Tetragonal CuGa2S4 from first principles

CuGa2S4 was built from CoGa2S4 (I-4) by replacing Co by Cu.

How was it computed?
The geometry is from r2SCAN (500 eV cutoff) under symmetry constraints. Values from the hybrid HSE06, PBEsol and the machine-learned potential MACE-MPA-0 follow a separate relaxation.

Computing times, on virtual CPUs of a shared AMD EPYC server
Method | k-points | One run
r2SCAN | 9×9×9 | 1.8 min on 1 CPU
PBEsol | 9×9×9 | 64 s on 1 CPU
r2SCAN+rVV10 | 9×9×9 | 2.2 min on 4 CPUs
HSE06 | 9×9×9 | 66 s on 12 CPUs
MACE-MPA-0 | n/a | under 1 s on 1 CPU
PBEsol+DMFT (w2dynamics) | 8×8×8 | not given
One run is the wall time to compute the 7-atom cell from scratch, at fixed geometry with those k-points, plus any analysis of its bands, orbitals and charges, which differs between methods. DMFT's k-points and times are for primitive cells, which can have fewer atoms, and one run covers its bands and all the iterations of its loop.

The formation energy's elemental references include the S8 molecule. HSE06 tends to make a metal's bands too wide and its moments too large, so a GGA is often nearer to measurement. The density of states is a broadened average over interpolated bands, and can be 20% or more from the value at the Fermi level itself. A review of the runs doubts the band gap and density of states from HSE06, as the run may have ended in a false, metastable or unconverged electronic or spin state.

Where are the atoms?
The crystal is tetragonal (I-4). Its primitive cell in POSCAR format:
CuGa2S4
1.0
-2.6177 2.6177 5.1653
2.6177 -2.6177 5.1653
2.6177 2.6177 -5.1653
S Cu Ga
4 1 2
Direct
0.6307 0.128 0.0155
0.872 0.8875 0.5027
0.1125 0.6152 0.9845
0.3848 0.3693 0.4973
0 0 0
0.5 0.5 0
0.25 0.75 0.5

What is known of its stability?
At 0 K, r2SCAN finds no imaginary vibration at the zone centre.

What does the calculation predict?
Property | r2SCAN | HSE06 | PBEsol | MACE-MPA-0
Formation energy (eV/atom) | −0.646 | −0.549 | −0.538 | −0.516
Volume per atom (Å³) | 20.22 | 20.82 | 19.51 | 20.68
Bulk modulus (GPa) | n/a | n/a | n/a | 38
Density of states at E_F (states/eV per atom) | 0.86 | 0.66 | 0.76 | n/a
Highest phonon at Γ (cm⁻¹) | 353 | n/a | 352 | 310

It has no band gap in r2SCAN, and the states at the Fermi level are mainly S p and Cu d. It has none in HSE06 either. Dynamical mean-field theory (PBEsol+DMFT in w2dynamics; U = 9.4 eV and J = 0.98 eV on Cu d; a static U of 3 eV on S p) describes the paramagnet at 600 K. Such results depend on U and J, and some true Mott insulators stay metals. The paramagnet is a Fermi liquid. It has a mass enhancement of 1.0 and no large unscreened d moment.